Sr5CaGeO8 (Immm)

Sr5CaGeO8 was modelled from Ca6GeO8 (Fm-3m) by replacing 83.3% of the Ca by Sr in an ordered pattern.

How was it computed?
The DFT code relaxed the cell in r2SCAN, with the DFT code's soft PAW datasets, plane waves to 500 eV, Gaussian smearing of 0.02 eV. That geometry also served for the hybrid HSE06. A copy was also relaxed with PBEsol.

Computing times, on virtual CPUs of a shared Intel Xeon server
Method | k-points | One run
r2SCAN | 5×5×5 | 1.9 min on 1 CPU
PBEsol | 5×5×5 | 1.9 min on 1 CPU
r2SCAN+D3(BJ)-ATM | 5×5×5 | 63 s on 1 CPU
HSE06 | 3×3×3 | 72 s on 1 CPU
One run is the wall time to compute the 15-atom cell from scratch, at fixed geometry with those k-points, plus any analysis of its bands, orbitals and charges, which differs between methods.

Where are the atoms?
The crystal is orthorhombic (Immm). Its primitive cell in extended XYZ format, in Å:
15
Lattice="-0.0487 4.967 4.9475 4.967 -0.0487 4.9475 4.9183 4.9183 0" pbc="T T T"
O 2.459 2.459 2.415
O 7.377 7.377 7.48
O 1.96 4.988 4.947
O 7.877 4.849 4.947
O 4.988 1.96 4.947
O 4.849 7.877 4.947
O 4.918 4.918 1.962
O 4.918 4.918 7.933
Sr -0.024 2.483 2.474
Sr 2.435 4.943 2.474
Sr 4.943 2.435 2.474
Sr 2.483 -0.024 2.474
Sr 2.459 2.459 4.947
Ca 2.459 2.459 0
Ge 0 0 0

What does the calculation predict?
Band gap (eV): r2SCAN gives 2.19, HSE06 gives 3.29, PBEsol gives 1.81
Formation energy (eV/atom): r2SCAN gives −2.752, PBEsol gives −2.615
Volume per atom (Å³): r2SCAN gives 16.27, PBEsol gives 16.02
Mean static permittivity: r2SCAN gives 15.0, PBEsol gives 16.4
Bulk modulus (GPa): PBEsol gives 98

In r2SCAN the gap is indirect; the valence edge is mainly O p.

What is known of its stability?
At 0 K, r2SCAN finds no imaginary vibration at the zone centre. Its r2SCAN energy of mixing from Ca6GeO8 and Sr6GeO8 in the Fm-3m structure is +14 meV/atom.